Relaxed structures: InTaO4

In InTaO4, every In atom was replaced by Tl or Bi. Each began in the structure of InTaO4, and the atoms and the lattice relaxed within its symmetry.

InTaO4 (P2/c), relaxed in vdW-DF3-opt2 (Quantum ESPRESSO):
{"group": "P2/c", "cell": {"a": 4.852, "b": 5.827, "c": 5.183, "beta": 91.29}, "sites": [["In", "2e", 0, 0.1783, 0.75], ["O", "4g", 0.2414, 0.1199, 0.0997], ["O", "4g", 0.2857, 0.3983, 0.5628], ["Ta", "2f", 0.5, 0.3269, 0.25]]}

TlTaO4 (P2/c), relaxed in PBEsol (VASP):
{"group": "P2/c", "cell": {"a": 4.969, "b": 5.929, "c": 5.236, "beta": 92.2}, "sites": [["O", "4g", 0.2462, 0.1237, 0.1053], ["O", "4g", 0.2922, 0.4038, 0.5567], ["Ta", "2f", 0.5, 0.3307, 0.25], ["Tl", "2e", 0, 0.1859, 0.75]]}

TlTaO4 (P2/c), relaxed in vdW-DF3-opt2 (Quantum ESPRESSO):
{"group": "P2/c", "cell": {"a": 4.994, "b": 5.946, "c": 5.253, "beta": 92.18}, "sites": [["O", "4g", 0.2479, 0.1228, 0.106], ["O", "4g", 0.2926, 0.405, 0.5547], ["Ta", "2f", 0.5, 0.3284, 0.25], ["Tl", "2e", 0, 0.1892, 0.75]]}

BiTaO4 (P2/c), relaxed in r2SCAN (VASP):
{"group": "P2/c", "cell": {"a": 5.281, "b": 5.664, "c": 5.404, "beta": 96.56}, "sites": [["Bi", "2e", 0, 0.2133, 0.75], ["O", "4g", 0.2494, 0.1015, 0.118], ["O", "4g", 0.2903, 0.4231, 0.518], ["Ta", "2f", 0.5, 0.3242, 0.25]]}

BiTaO4 (P2/c), relaxed in PBEsol (VASP):
{"group": "P2/c", "cell": {"a": 5.276, "b": 5.618, "c": 5.385, "beta": 96.95}, "sites": [["Bi", "2e", 0, 0.2169, 0.75], ["O", "4g", 0.2496, 0.0976, 0.1175], ["O", "4g", 0.2873, 0.4275, 0.5134], ["Ta", "2f", 0.5, 0.3234, 0.25]]}

BiTaO4 (P2/c), held on the lattice of InTaO4, relaxed in r2SCAN (VASP):
{"group": "P2/c", "cell": {"a": 4.849, "b": 5.811, "c": 5.179, "beta": 91.3}, "sites": [["Bi", "2e", 0, 0.2124, 0.75], ["O", "4g", 0.2592, 0.0981, 0.1036], ["O", "4g", 0.2665, 0.4429, 0.5097], ["Ta", "2f", 0.5, 0.3165, 0.25]]}

BiTaO4 (P2/c), held on the lattice of InTaO4, relaxed in PBEsol (VASP):
{"group": "P2/c", "cell": {"a": 4.84, "b": 5.808, "c": 5.169, "beta": 91.27}, "sites": [["Bi", "2e", 0, 0.2127, 0.75], ["O", "4g", 0.2592, 0.0973, 0.1035], ["O", "4g", 0.2652, 0.4456, 0.5088], ["Ta", "2f", 0.5, 0.3173, 0.25]]}
